Relaxed structures: TaW

Films of TaW with (010) faces were cut to different thicknesses. Each has the bulk's composition, and bare surfaces. Indices refer to the conventional cell of the ordered crystal (Imma). On the cubic axes of the simpler crystal in which Ta and W aren't told apart, (010) is of the type {110}. The in-plane lattice was held at the bulk's, and all atoms relaxed.

TaW (Imma), relaxed in PBE (VASP):
{"group": "Imma", "cell": {"a": 3.234, "b": 4.562, "c": 9.266}, "sites": [["Ta", "4e", 0, 0.25, 0.3796], ["W", "4e", 0, 0.25, 0.8699]]}

The (010) surface of TaW (Imma), 4.6 Å film, relaxed in PBE (VASP):
8
Lattice="9.266 0 0 0 3.2338 0 0 0 15.281" pbc="T T F"
Ta 3.567 0 6.478
Ta 1.066 1.617 6.478
W 8.025 0 6.711
W 5.874 1.617 6.711
W 1.241 0 8.57
W 3.392 1.617 8.57
Ta 5.699 0 8.803
Ta 8.2 1.617 8.803

The (010) surface of TaW (Imma), 6.8 Å film, relaxed in PBE (VASP):
12
Lattice="9.266 0 0 0 3.2338 0 0 0 17.5619" pbc="T T F"
Ta 3.529 0 6.524
Ta 1.104 1.617 6.524
W 8.045 0 6.569
W 5.854 1.617 6.569
W 1.198 0 8.781
Ta 5.755 0 8.781
W 3.435 1.617 8.781
Ta 8.144 1.617 8.781
Ta 3.529 0 11.038
W 8.045 0 10.993
Ta 1.104 1.617 11.038
W 5.854 1.617 10.993

The (010) surface of TaW (Imma), 9.1 Å film, relaxed in PBE (VASP):
16
Lattice="9.266 0 0 0 3.2338 0 0 0 19.8429" pbc="T T F"
Ta 3.547 0 6.52
Ta 1.086 1.617 6.52
W 8.033 0 6.607
W 5.866 1.617 6.607
W 1.194 0 8.734
W 3.439 1.617 8.734
Ta 5.76 0 8.807
Ta 8.139 1.617 8.807
Ta 3.506 0 11.036
Ta 1.127 1.617 11.036
W 8.072 0 11.109
W 5.827 1.617 11.109
W 1.233 0 13.236
W 3.4 1.617 13.236
Ta 5.719 0 13.323
Ta 8.18 1.617 13.323
